Relaxed structures: IrAl6Si2

One point defect at a time was put into IrAl6Si2: Al vacancy (4-fold site); Ir-on-Al antisite (4-fold site). The perfect cell has 27 atoms. Its lattice was held, and the atoms relaxed.

IrAl6Si2 (P31m), relaxed in PBEsol:
{"group": "P31m", "cell": {"a": 6.66, "c": 3.724}, "sites": [["Al", "3c", 0, 0.3859, 0], ["Al", "3c", 0, 0.7427, 0.4999], ["Ir", "1a", 0, 0, 0], ["Si", "2b", "1/3", "2/3", 0.5002]]}

A neutral Al vacancy (4-fold site) in IrAl6Si2 (P31m), 27-atom cell, relaxed in r2SCAN:
26
Lattice="-6.6568 0 -3.7458 3.3284 5.7649 -3.7458 3.3284 -5.7649 -3.7458" pbc="T T T"
Al 0.899 -1.482 -9.264
Al 0.899 1.482 -9.264
Al -1.573 0 -9.239
Al -1.254 -2.243 -7.41
Al 2.672 0 -7.443
Al -1.254 2.243 -7.41
Ir 0.091 0 -7.336
Al -1.814 0 -5.753
Si -3.4 -1.949 -5.705
Si -3.4 1.949 -5.705
Si 0.058 -3.989 -5.59
Si 3.461 -1.946 -5.558
Al 0.978 -1.657 -5.636
Al 0.978 1.657 -5.636
Si 3.461 1.946 -5.558
Si 0.058 3.989 -5.59
Ir 0.091 0 -4.014
Al 1.935 -3.803 -3.782
Al 2.589 0 -3.829
Al 1.935 3.803 -3.782
Al -1.62 -1.784 -3.723
Ir -6.529 0 -3.678
Al -4.038 0 -3.743
Al -1.62 1.784 -3.723
Al 0.722 -1.37 -1.985
Al 0.722 1.37 -1.985

A neutral Al vacancy (4-fold site) in IrAl6Si2 (P31m), 27-atom cell, relaxed in PBEsol:
26
Lattice="-6.6603 0 -3.7239 3.3301 5.768 -3.7239 3.3301 -5.768 -3.7239" pbc="T T T"
Ir 0.087 0 -11.084
Al -1.689 0 -9.265
Al 2.634 0 -7.463
Al -1.258 -2.258 -7.418
Ir 0.027 0 -7.425
Al -1.258 2.258 -7.418
Si -3.393 -1.927 -5.65
Si -3.393 1.927 -5.65
Si 0.085 -3.949 -5.576
Si 3.354 -1.947 -5.556
Al 0.875 -1.538 -5.603
Al -1.75 0 -5.631
Al 0.875 1.538 -5.603
Si 3.354 1.947 -5.556
Si 0.085 3.949 -5.576
Al -2.423 -4.249 -5.54
Al -2.423 4.249 -5.54
Al 1.979 -3.7 -3.762
Ir 0.039 0 -3.823
Al 1.979 3.7 -3.762
Al -1.394 -2.074 -3.711
Al -4.03 0 -3.691
Al 2.556 0 -3.749
Al -1.394 2.074 -3.711
Al 0.76 -1.402 -1.873
Al 0.76 1.402 -1.873

A neutral Ir-on-Al antisite (4-fold site) in IrAl6Si2 (P31m), 27-atom cell, relaxed in r2SCAN:
27
Lattice="-6.6568 0 -3.7458 3.3284 5.7649 -3.7458 3.3284 -5.7649 -3.7458" pbc="T T T"
Al -1.65 0 -9.317
Al 2.648 0 -7.553
Al -1.232 -2.191 -7.48
Ir 0.1 0 -7.53
Al -1.232 2.191 -7.48
Al -2.479 -4.214 -5.655
Al -2.479 4.214 -5.655
Si -0.052 -3.708 -5.604
Si -3.29 -1.865 -5.619
Si 3.402 -1.945 -5.616
Al 0.935 -1.443 -5.597
Al -1.594 0 -5.648
Al 0.935 1.443 -5.597
Si -3.29 1.865 -5.619
Si 3.402 1.945 -5.616
Si -0.052 3.708 -5.604
Al 1.866 -3.828 -3.885
Al 1.866 3.828 -3.885
Ir -6.552 0 -3.706
Al -3.993 0 -3.722
Ir 0.089 0 -3.739
Al 2.601 0 -3.715
Al -1.406 -1.997 -3.641
Al -1.406 1.997 -3.641
Al 0.868 -1.443 -1.853
Ir -2.184 0 -1.892
Al 0.868 1.443 -1.853

A neutral Ir-on-Al antisite (4-fold site) in IrAl6Si2 (P31m), 27-atom cell, relaxed in PBEsol:
27
Lattice="-6.6603 0 -3.7239 3.3301 5.768 -3.7239 3.3301 -5.768 -3.7239" pbc="T T T"
Al -1.661 0 -9.283
Ir 0.082 0 -7.481
Al 2.647 0 -7.494
Al -1.226 -2.221 -7.444
Al -1.226 2.221 -7.444
Al -2.478 -4.233 -5.619
Si -3.306 -1.883 -5.601
Si 3.387 -1.944 -5.577
Al 0.916 -1.447 -5.564
Al -1.625 0 -5.617
Al 0.916 1.447 -5.564
Si -3.306 1.883 -5.601
Si 3.387 1.944 -5.577
Al -2.478 4.233 -5.619
Si -0.046 -3.727 -5.55
Si -0.046 3.727 -5.55
Al 1.93 -3.749 -3.852
Al 1.93 3.749 -3.852
Ir -6.567 0 -3.699
Al -3.996 0 -3.692
Ir 0.061 0 -3.719
Al 2.593 0 -3.709
Al -1.383 -2.051 -3.619
Al -1.383 2.051 -3.619
Al 0.864 -1.449 -1.857
Ir -2.169 0 -1.866
Al 0.864 1.449 -1.857
